Relaxed structures: Ba3Sr3Mg2

Films of Ba3Sr3Mg2 were cut with (010) or (100) faces. Each has the bulk's composition, and bare surfaces. Indices refer to the conventional cell of the ordered crystal (Immm). On the tetragonal axes of the simpler crystal in which Sr and Ba aren't told apart, (010) is of the type {110} and (100) is of the type {110}. The in-plane lattice was held at the bulk's, and all atoms relaxed.

Ba3Sr3Mg2 (Immm), relaxed in PBEsol:
{"group": "Immm", "cell": {"a": 5.932, "b": 5.951, "c": 21.129}, "sites": [["Ba", "2a", 0, 0, 0], ["Ba", "4j", 0, 0.5, 0.3504], ["Mg", "4i", 0, 0, 0.2488], ["Sr", "2c", 0, 0, 0.5], ["Sr", "4j", 0, 0.5, 0.1533]]}

The (010) surface of Ba3Sr3Mg2 (Immm), 8.9 Å film, relaxed in r2SCAN:
24
Lattice="21.8624 0 0 0 6.0681 0 0 0 18.9508" pbc="T T F"
Sr 0 3.034 6.32
Ba 10.931 3.034 6.448
Sr 3.269 0 6.48
Ba 7.555 0 6.466
Ba 14.307 0 6.466
Sr 18.594 0 6.48
Mg 5.378 3.034 6.664
Mg 16.485 3.034 6.664
Ba 0 0 9.475
Mg 5.358 0 9.475
Sr 10.931 0 9.475
Mg 16.504 0 9.475
Ba 3.157 3.034 9.475
Sr 7.569 3.034 9.475
Sr 14.293 3.034 9.475
Ba 18.705 3.034 9.475
Mg 5.378 3.034 12.287
Mg 16.485 3.034 12.287
Sr 3.269 0 12.471
Ba 7.555 0 12.485
Ba 14.307 0 12.485
Sr 18.594 0 12.471
Ba 10.931 3.034 12.503
Sr 0 3.034 12.631

The (010) surface of Ba3Sr3Mg2 (Immm), 8.9 Å film, relaxed in PBEsol:
24
Lattice="21.1295 0 0 0 5.9323 0 0 0 18.9508" pbc="T T F"
Sr 0 2.966 6.43
Sr 3.143 0 6.542
Ba 7.343 0 6.515
Ba 13.787 0 6.515
Sr 17.986 0 6.542
Ba 10.565 2.966 6.501
Mg 5.214 2.966 6.748
Mg 15.916 2.966 6.748
Ba 0 0 9.475
Mg 5.207 0 9.475
Sr 10.565 0 9.475
Mg 15.922 0 9.475
Ba 3.017 2.966 9.475
Sr 7.388 2.966 9.475
Sr 13.741 2.966 9.475
Ba 18.112 2.966 9.475
Mg 5.214 2.966 12.203
Mg 15.916 2.966 12.203
Sr 3.143 0 12.409
Ba 7.343 0 12.436
Ba 13.787 0 12.436
Sr 17.986 0 12.409
Sr 0 2.966 12.521
Ba 10.565 2.966 12.45

The (100) surface of Ba3Sr3Mg2 (Immm), 8.9 Å film, relaxed in r2SCAN:
24
Lattice="21.8624 0 0 0 6.0947 0 0 0 18.9321" pbc="T T F"
Ba 10.931 3.047 6.214
Ba 3.327 0 6.398
Ba 18.535 0 6.398
Sr 7.611 0 6.574
Sr 14.252 0 6.574
Sr 0 3.047 6.558
Mg 5.563 3.047 6.648
Mg 16.299 3.047 6.648
Ba 0 0 9.466
Mg 5.407 0 9.466
Sr 10.931 0 9.466
Mg 16.456 0 9.466
Sr 3.336 3.047 9.466
Ba 7.737 3.047 9.466
Ba 14.125 3.047 9.466
Sr 18.526 3.047 9.466
Mg 5.563 3.047 12.284
Mg 16.299 3.047 12.284
Sr 7.611 0 12.358
Sr 14.252 0 12.358
Sr 0 3.047 12.374
Ba 3.327 0 12.534
Ba 18.535 0 12.534
Ba 10.931 3.047 12.718

The (100) surface of Ba3Sr3Mg2 (Immm), 8.9 Å film, relaxed in PBEsol:
24
Lattice="21.1295 0 0 0 5.951 0 0 0 18.9321" pbc="T T F"
Ba 10.565 2.976 6.298
Ba 3.182 0 6.47
Ba 17.948 0 6.47
Sr 7.39 0 6.598
Sr 13.739 0 6.598
Sr 0 2.976 6.591
Mg 5.36 2.976 6.735
Mg 15.77 2.976 6.735
Ba 0 0 9.466
Mg 5.248 0 9.466
Sr 10.565 0 9.466
Mg 15.881 0 9.466
Sr 3.152 2.976 9.466
Ba 7.525 2.976 9.466
Ba 13.605 2.976 9.466
Sr 17.978 2.976 9.466
Mg 5.36 2.976 12.197
Mg 15.77 2.976 12.197
Sr 7.39 0 12.334
Sr 13.739 0 12.334
Sr 0 2.976 12.341
Ba 3.182 0 12.462
Ba 17.948 0 12.462
Ba 10.565 2.976 12.634
